Crystal record: RhNiCu (I4mm)

RhNiCu was derived from CoNiCu (Fmm2; itself made from Ni by substitution) by replacing Co by Rh.

How was it computed?
GPAW relaxed the cell in PBE, with GPAW's PBE PAW data sets, plane waves to 650 eV, Gaussian smearing of 0.1 eV. A copy was also relaxed with the machine-learned potential SevenNet-0, SCAN (VASP) and LDA (VASP).

Computing times, on virtual CPUs of a shared server
Method | k-points | Work | Runs | Total CPU time
LDA (VASP) | 16×16×16 | 2 cells of 3 atoms, relaxed | 18 | 35 min
SCAN (VASP) | 16×16×16 | 2 cells of 3 atoms, relaxed | 8 | 8.6 h
SevenNet-0 | n/a | 2 cells of 3 atoms, relaxed, some with phonons and elastic constants | 42 | 0.4 min
This crystal was computed as one of a series. A total includes any relaxation, mostly from another method's geometry, and further runs for band edges, spin states, other properties or references, whose cells and meshes can differ.

The Fermi velocity is from interpolated bands, which at times puts it 10 to 20% too low. The density of states is a broadened average over interpolated bands, and can be 20% or more from the value at the Fermi level itself. The spins were started parallel, and another order may lie lower.

Where are the atoms?
The crystal is tetragonal, I4mm (No. 107), with a = 2.651 Å, c = 10.719 Å. Its sites are Rh 2a (0, 0, 0.3284); Ni 2a (0, 0, 0.6657); Cu 2a (0, 0, 0.0059).

What is known of its stability?
At 0 K, SevenNet-0 finds no imaginary vibration in a supercell of 48 atoms. In PBE it is unstable against its elements.

What does the calculation predict?
Property | PBE | SevenNet-0 | SCAN | LDA
Formation energy (eV/atom) | 0.073 | 0.046 | n/a | n/a
Spin moment per atom (μB) | 0.44 | n/a | 0.53 | 0.00
Volume per atom (Å³) | 12.56 | 12.43 | 11.94 | n/a
Bulk modulus (GPa) | n/a | 222 | n/a | n/a
Density of states at E_F (states/eV per atom) | 1.28 | n/a | 0.87 | 1.63
Mean Fermi velocity (10⁵ m/s) | 2.7 | n/a | 3.8 | 2.2

It has no band gap in PBE, and the states at the Fermi level are mainly Rh d and Ni d.